Relaxed structures: Pb11Bi

A uniaxial stress strained Pb11Bi along [001]. Positive strain is tensile. Indices refer to the conventional cell of the ordered crystal (Pmm2). On the hexagonal axes of the simpler crystal in which Pb and Bi aren't told apart, [001] is of the type <10-10>. The atoms and the rest of the lattice relaxed, so that the only stress is the imposed one.

Pb11Bi (Pmm2), -1.6% uniaxial strain along [001], relaxed in PBEsol (VASP) (doubtful: the k-mesh, or the interpolation on it, may be too coarse):
{"group": "Pmm2", "cell": {"a": 3.503, "b": 17.128, "c": 5.916}, "sites": [["Bi", "1b", 0, 0.5, 0.1895], ["Pb", "1a", 0, 0, 0.8234], ["Pb", "1c", 0.5, 0, 0.3233], ["Pb", "1d", 0.5, 0.5, 0.6904], ["Pb", "2g", 0, 0.1671, 0.1655], ["Pb", "2g", 0, 0.3318, 0.8284], ["Pb", "2h", 0.5, 0.1658, 0.6662], ["Pb", "2h", 0.5, 0.3318, 0.3267]]}

Pb11Bi (Pmm2), -0.8% uniaxial strain along [001], relaxed in PBEsol (VASP) (doubtful: the k-mesh, or the interpolation on it, may be too coarse):
{"group": "Pmm2", "cell": {"a": 3.489, "b": 17.11, "c": 5.964}, "sites": [["Bi", "1b", 0, 0.5, 0.1872], ["Pb", "1a", 0, 0, 0.8251], ["Pb", "1c", 0.5, 0, 0.3254], ["Pb", "1d", 0.5, 0.5, 0.6882], ["Pb", "2g", 0, 0.1669, 0.1646], ["Pb", "2g", 0, 0.3317, 0.8296], ["Pb", "2h", 0.5, 0.1658, 0.6654], ["Pb", "2h", 0.5, 0.3316, 0.3275]]}

Pb11Bi (Pmm2), +0.8% uniaxial strain along [001], relaxed in PBEsol (VASP) (doubtful: the k-mesh, or the interpolation on it, may be too coarse):
{"group": "Pmm2", "cell": {"a": 3.466, "b": 17.076, "c": 6.061}, "sites": [["Bi", "1b", 0, 0.5, 0.182], ["Pb", "1a", 0, 0, 0.8285], ["Pb", "1c", 0.5, 0, 0.3289], ["Pb", "1d", 0.5, 0.5, 0.6838], ["Pb", "2g", 0, 0.1666, 0.1638], ["Pb", "2g", 0, 0.3316, 0.8313], ["Pb", "2h", 0.5, 0.1656, 0.6646], ["Pb", "2h", 0.5, 0.3313, 0.3286]]}

Pb11Bi (Pmm2), +1.6% uniaxial strain along [001], relaxed in PBEsol (VASP) (doubtful):
{"group": "Pmm2", "cell": {"a": 3.454, "b": 17.057, "c": 6.109}, "sites": [["Bi", "1b", 0, 0.5, 0.177], ["Pb", "1a", 0, 0, 0.8306], ["Pb", "1c", 0.5, 0, 0.3313], ["Pb", "1d", 0.5, 0.5, 0.6792], ["Pb", "2g", 0, 0.1664, 0.1638], ["Pb", "2g", 0, 0.3317, 0.8328], ["Pb", "2h", 0.5, 0.1654, 0.6645], ["Pb", "2h", 0.5, 0.3312, 0.3298]]}

Pb11Bi (Pmm2), +1.6% uniaxial strain along [001], other dimensions held, relaxed in PBEsol (VASP) (doubtful: the k-mesh, or the interpolation on it, may be too coarse):
{"group": "Pmm2", "cell": {"a": 3.478, "b": 17.094, "c": 6.109}, "sites": [["Bi", "1b", 0, 0.5, 0.1803], ["Pb", "1a", 0, 0, 0.8287], ["Pb", "1c", 0.5, 0, 0.3294], ["Pb", "1d", 0.5, 0.5, 0.6827], ["Pb", "2g", 0, 0.1665, 0.1638], ["Pb", "2g", 0, 0.3317, 0.832], ["Pb", "2h", 0.5, 0.1655, 0.6646], ["Pb", "2h", 0.5, 0.3313, 0.3289]]}
